Computed properties of TiFe3Ga2 (P4/mmm)

TiFe3Ga2 was modelled from TiFe3Al2 (P4/mmm) by replacing Al by Ga.

Structure relaxed by PBEsol in the program GPAW. Relaxed separately: the machine-learned potential PET-OMat-S.

Computing times, on virtual CPUs of a shared Intel Xeon server
Method | k-points | One run
PBEsol (GPAW) | 13×13×5 | 4.3 min on 2 CPUs
r2SCAN (VASP) | 13×13×5 | not given
PET-OMat-S | n/a | under 1 s on 1 CPU
PBEsol+DMFT (w2dynamics) | 14×14×6 | not given
One run is the wall time to compute the 6-atom cell from scratch, at fixed geometry with those k-points, plus any analysis of its bands, orbitals and charges, which differs between methods. DMFT's k-points and times are for primitive cells, which can have fewer atoms, and one run covers its bands and all the iterations of its loop.

The density of states is a broadened average over interpolated bands, and can be 20% or more from the value at the Fermi level itself. Bulk TiFe3Ga2 was computed with parallel spins. At its relaxed geometry under PBEsol, one antiparallel start ends about 60 meV per magnetic atom higher, and no other order was tried.

{"space_group": "P4/mmm (No. 123)", "abc_angstrom": [2.917, 2.917, 8.517], "angles": [90, 90, 90], "sites": [["Ga", "2g", 0, 0, 0.3299], ["Ti", "1a", 0, 0, 0], ["Fe", "1d", 0.5, 0.5, 0.5], ["Fe", "2h", 0.5, 0.5, 0.1688]]}

Property | Method and value
Formation energy (eV/atom) | PBEsol gives −0.280, PET-OMat-S gives −0.211
Spin moment per atom (μB) | PBEsol gives 0.24
Volume per atom (Å³) | PBEsol gives 12.08, PET-OMat-S gives 12.45
Bulk modulus (GPa) | PET-OMat-S gives 140
Density of states at E_F (states/eV per atom) | PBEsol gives 0.85

It has no band gap in PBEsol, and the states at the Fermi level are mainly Fe d. r2SCAN-L in the program VASP has no result, as it failed a test of convergence. Dynamical mean-field theory (PBEsol+DMFT in w2dynamics; U = 6.6 eV and J = 0.82 eV on Fe d; U = 3.7 eV and J = 0.57 eV on Ti d) describes the paramagnet at 600 K. Such results depend on U and J. The paramagnet is a metal whose quasiparticles are damped, so its mass enhancement is rough. It has a mass enhancement of 2.0 and unscreened d moments of up to 1.1 μB.

At 0 K, PET-OMat-S finds no imaginary vibration in a supercell of 24 atoms.